Relaxed structures: Hf2TiO6

In Hf2TiO6, every Ti atom was replaced by Ge, Nb or Sn. Each began in the structure of Hf2TiO6, and the atoms and the lattice relaxed within its symmetry.

Hf2SnO6 (P-3m1), held on the lattice of Hf2TiO6, relaxed in PBEsol (VASP):
{"group": "P-3m1", "cell": {"a": 3.516, "c": 8.478}, "sites": [["Hf", "2d", "1/3", "2/3", 0.665], ["O", "2c", 0, 0, 0.2525], ["O", "2d", "1/3", "2/3", 0.4159], ["O", "2d", "1/3", "2/3", 0.9167], ["Sn", "1a", 0, 0, 0]]}
